Relaxed structures: RhCo2Ni2Al5

In RhCo2Ni2Al5, every Ni atom was replaced by Ru, Ir or Pt. Each began in the structure of RhCo2Ni2Al5, and the atoms and the lattice relaxed within its symmetry.

RhCo2Ni2Al5 (P4/mmm), relaxed in r2SCAN (our DFT code):
{"group": "P4/mmm", "cell": {"a": 2.868, "c": 14.431}, "sites": [["Al", "1c", 0.5, 0.5, 0], ["Al", "2h", 0.5, 0.5, 0.1981], ["Al", "2h", 0.5, 0.5, 0.3925], ["Co", "2g", 0, 0, 0.2964], ["Ni", "2g", 0, 0, 0.1], ["Rh", "1b", 0, 0, 0.5]]}

RhCo2Ni2Al5 (P4/mmm), relaxed in PBEsol (our DFT code):
{"group": "P4/mmm", "cell": {"a": 2.866, "c": 14.42}, "sites": [["Al", "1c", 0.5, 0.5, 0], ["Al", "2h", 0.5, 0.5, 0.1985], ["Al", "2h", 0.5, 0.5, 0.3925], ["Co", "2g", 0, 0, 0.2963], ["Ni", "2g", 0, 0, 0.0999], ["Rh", "1b", 0, 0, 0.5]]}

RhCo2Ni2Al5 (P4/mmm), relaxed in optB88-vdW (VASP):
{"group": "P4/mmm", "cell": {"a": 2.888, "c": 14.569}, "sites": [["Al", "1c", 0.5, 0.5, 0], ["Al", "2h", 0.5, 0.5, 0.1985], ["Al", "2h", 0.5, 0.5, 0.3923], ["Co", "2g", 0, 0, 0.2964], ["Ni", "2g", 0, 0, 0.1001], ["Rh", "1b", 0, 0, 0.5]]}

RhCo2Ni2Al5 (P4/mmm), relaxed in HISS (our DFT code):
{"group": "P4/mmm", "cell": {"a": 2.839, "c": 14.43}, "sites": [["Al", "1c", 0.5, 0.5, 0], ["Al", "2h", 0.5, 0.5, 0.199], ["Al", "2h", 0.5, 0.5, 0.3931], ["Co", "2g", 0, 0, 0.2988], ["Ni", "2g", 0, 0, 0.1026], ["Rh", "1b", 0, 0, 0.5]]}

RhCo2Ni2Al5 (P4/mmm), relaxed in HSE06 (our DFT code):
{"group": "P4/mmm", "cell": {"a": 2.852, "c": 14.497}, "sites": [["Al", "1c", 0.5, 0.5, 0], ["Al", "2h", 0.5, 0.5, 0.1987], ["Al", "2h", 0.5, 0.5, 0.3933], ["Co", "2g", 0, 0, 0.2984], ["Ni", "2g", 0, 0, 0.1021], ["Rh", "1b", 0, 0, 0.5]]}

RhCo2Ru2Al5 (P4/mmm), relaxed in PBEsol (our DFT code):
{"group": "P4/mmm", "cell": {"a": 2.92, "c": 14.603}, "sites": [["Al", "1c", 0.5, 0.5, 0], ["Al", "2h", 0.5, 0.5, 0.2052], ["Al", "2h", 0.5, 0.5, 0.3956], ["Co", "2g", 0, 0, 0.3031], ["Rh", "1b", 0, 0, 0.5], ["Ru", "2g", 0, 0, 0.1045]]}

RhCo2Ru2Al5 (P4/mmm), relaxed in optB88-vdW (VASP):
{"group": "P4/mmm", "cell": {"a": 2.947, "c": 14.718}, "sites": [["Al", "1c", 0.5, 0.5, 0], ["Al", "2h", 0.5, 0.5, 0.2049], ["Al", "2h", 0.5, 0.5, 0.3954], ["Co", "2g", 0, 0, 0.3032], ["Rh", "1b", 0, 0, 0.5], ["Ru", "2g", 0, 0, 0.1047]]}

RhCo2Ru2Al5 (P4/mmm), relaxed in TM (VASP):
{"group": "P4/mmm", "cell": {"a": 2.92, "c": 14.61}, "sites": [["Al", "1c", 0.5, 0.5, 0], ["Al", "2h", 0.5, 0.5, 0.2054], ["Al", "2h", 0.5, 0.5, 0.3954], ["Co", "2g", 0, 0, 0.3031], ["Rh", "1b", 0, 0, 0.5], ["Ru", "2g", 0, 0, 0.1046]]}

RhCo2Ru2Al5 (P4/mmm), relaxed in HSE06 (our DFT code):
{"group": "P4/mmm", "cell": {"a": 2.92, "c": 14.529}, "sites": [["Al", "1c", 0.5, 0.5, 0], ["Al", "2h", 0.5, 0.5, 0.2026], ["Al", "2h", 0.5, 0.5, 0.3953], ["Co", "2g", 0, 0, 0.3031], ["Rh", "1b", 0, 0, 0.5], ["Ru", "2g", 0, 0, 0.1042]]}

RhCo2Ir2Al5 (P4/mmm), spin-polarized, relaxed in PBEsol (our DFT code):
{"group": "P4/mmm", "cell": {"a": 2.933, "c": 14.539}, "sites": [["Al", "1c", 0.5, 0.5, 0], ["Al", "2h", 0.5, 0.5, 0.2103], ["Al", "2h", 0.5, 0.5, 0.3962], ["Co", "2g", 0, 0, 0.3027], ["Ir", "2g", 0, 0, 0.1045], ["Rh", "1b", 0, 0, 0.5]]}

RhCo2Ir2Al5 (P4/mmm), spin-polarized, relaxed in optB88-vdW (VASP):
{"group": "P4/mmm", "cell": {"a": 2.962, "c": 14.653}, "sites": [["Al", "1c", 0.5, 0.5, 0], ["Al", "2h", 0.5, 0.5, 0.2106], ["Al", "2h", 0.5, 0.5, 0.396], ["Co", "2g", 0, 0, 0.3028], ["Ir", "2g", 0, 0, 0.1047], ["Rh", "1b", 0, 0, 0.5]]}

RhCo2Ir2Al5 (P4/mmm), spin-polarized, relaxed in TM (VASP):
{"group": "P4/mmm", "cell": {"a": 2.933, "c": 14.521}, "sites": [["Al", "1c", 0.5, 0.5, 0], ["Al", "2h", 0.5, 0.5, 0.2101], ["Al", "2h", 0.5, 0.5, 0.3958], ["Co", "2g", 0, 0, 0.3024], ["Ir", "2g", 0, 0, 0.1043], ["Rh", "1b", 0, 0, 0.5]]}

RhCo2Ir2Al5 (P4/mmm), spin-polarized, relaxed in HSE06 (our DFT code) (doubtful):
{"group": "P4/mmm", "cell": {"a": 2.935, "c": 14.777}, "sites": [["Al", "1c", 0.5, 0.5, 0], ["Al", "2h", 0.5, 0.5, 0.2079], ["Al", "2h", 0.5, 0.5, 0.3962], ["Co", "2g", 0, 0, 0.301], ["Ir", "2g", 0, 0, 0.103], ["Rh", "1b", 0, 0, 0.5]]}

RhCo2Pt2Al5 (P4/mmm), spin-polarized, relaxed in PBEsol (our DFT code):
{"group": "P4/mmm", "cell": {"a": 2.894, "c": 15.371}, "sites": [["Al", "1c", 0.5, 0.5, 0], ["Al", "2h", 0.5, 0.5, 0.2209], ["Al", "2h", 0.5, 0.5, 0.4002], ["Co", "2g", 0, 0, 0.3097], ["Pt", "2g", 0, 0, 0.1116], ["Rh", "1b", 0, 0, 0.5]]}

RhCo2Pt2Al5 (P4/mmm), spin-polarized, relaxed in optB88-vdW (VASP):
{"group": "P4/mmm", "cell": {"a": 2.928, "c": 15.447}, "sites": [["Al", "1c", 0.5, 0.5, 0], ["Al", "2h", 0.5, 0.5, 0.2209], ["Al", "2h", 0.5, 0.5, 0.4], ["Co", "2g", 0, 0, 0.3095], ["Pt", "2g", 0, 0, 0.1115], ["Rh", "1b", 0, 0, 0.5]]}

RhCo2Pt2Al5 (P4/mmm), spin-polarized, relaxed in TM (VASP):
{"group": "P4/mmm", "cell": {"a": 2.897, "c": 15.317}, "sites": [["Al", "1c", 0.5, 0.5, 0], ["Al", "2h", 0.5, 0.5, 0.2207], ["Al", "2h", 0.5, 0.5, 0.3996], ["Co", "2g", 0, 0, 0.3093], ["Pt", "2g", 0, 0, 0.1117], ["Rh", "1b", 0, 0, 0.5]]}

RhCo2Pt2Al5 (P4/mmm), spin-polarized, relaxed in HISS (our DFT code) (doubtful):
{"group": "P4/mmm", "cell": {"a": 2.975, "c": 14.875}, "sites": [["Al", "1c", 0.5, 0.5, 0], ["Al", "2h", 0.5, 0.5, 0.2131], ["Al", "2h", 0.5, 0.5, 0.3991], ["Co", "2g", 0, 0, 0.3029], ["Pt", "2g", 0, 0, 0.1027], ["Rh", "1b", 0, 0, 0.5]]}

RhCo2Pt2Al5 (P4/mmm), spin-polarized, relaxed in HSE06 (our DFT code) (doubtful):
{"group": "P4/mmm", "cell": {"a": 2.982, "c": 14.846}, "sites": [["Al", "1c", 0.5, 0.5, 0], ["Al", "2h", 0.5, 0.5, 0.2138], ["Al", "2h", 0.5, 0.5, 0.3985], ["Co", "2g", 0, 0, 0.3024], ["Pt", "2g", 0, 0, 0.103], ["Rh", "1b", 0, 0, 0.5]]}

RhCo2Ir2Al5 (P4/mmm), held on the lattice of RhCo2Ni2Al5, spin-polarized, relaxed in r2SCAN (our DFT code):
{"group": "P4/mmm", "cell": {"a": 2.868, "c": 14.429}, "sites": [["Al", "1c", 0.5, 0.5, 0], ["Al", "2h", 0.5, 0.5, 0.211], ["Al", "2h", 0.5, 0.5, 0.3958], ["Co", "2g", 0, 0, 0.3029], ["Ir", "2g", 0, 0, 0.1048], ["Rh", "1b", 0, 0, 0.5]]}

RhCo2Ir2Al5 (P4/mmm), held on the lattice of RhCo2Ni2Al5, spin-polarized, relaxed in PBEsol (our DFT code):
{"group": "P4/mmm", "cell": {"a": 2.866, "c": 14.418}, "sites": [["Al", "1c", 0.5, 0.5, 0], ["Al", "2h", 0.5, 0.5, 0.2111], ["Al", "2h", 0.5, 0.5, 0.3961], ["Co", "2g", 0, 0, 0.3031], ["Ir", "2g", 0, 0, 0.1049], ["Rh", "1b", 0, 0, 0.5]]}

RhCo2Ir2Al5 (P4/mmm), held on the lattice of RhCo2Ni2Al5, spin-polarized, relaxed in optB88-vdW (VASP):
{"group": "P4/mmm", "cell": {"a": 2.888, "c": 14.57}, "sites": [["Al", "1c", 0.5, 0.5, 0], ["Al", "2h", 0.5, 0.5, 0.2114], ["Al", "2h", 0.5, 0.5, 0.3959], ["Co", "2g", 0, 0, 0.3032], ["Ir", "2g", 0, 0, 0.1051], ["Rh", "1b", 0, 0, 0.5]]}

RhCo2Ir2Al5 (P4/mmm), held on the lattice of RhCo2Ni2Al5, spin-polarized, relaxed in TM (VASP):
{"group": "P4/mmm", "cell": {"a": 2.863, "c": 14.39}, "sites": [["Al", "1c", 0.5, 0.5, 0], ["Al", "2h", 0.5, 0.5, 0.211], ["Al", "2h", 0.5, 0.5, 0.3957], ["Co", "2g", 0, 0, 0.3028], ["Ir", "2g", 0, 0, 0.1048], ["Rh", "1b", 0, 0, 0.5]]}

RhCo2Ir2Al5 (P4/mmm), held on the lattice of RhCo2Ni2Al5, spin-polarized, relaxed in HSE06 (our DFT code):
{"group": "P4/mmm", "cell": {"a": 2.852, "c": 14.497}, "sites": [["Al", "1c", 0.5, 0.5, 0], ["Al", "2h", 0.5, 0.5, 0.21], ["Al", "2h", 0.5, 0.5, 0.3958], ["Co", "2g", 0, 0, 0.302], ["Ir", "2g", 0, 0, 0.1041], ["Rh", "1b", 0, 0, 0.5]]}
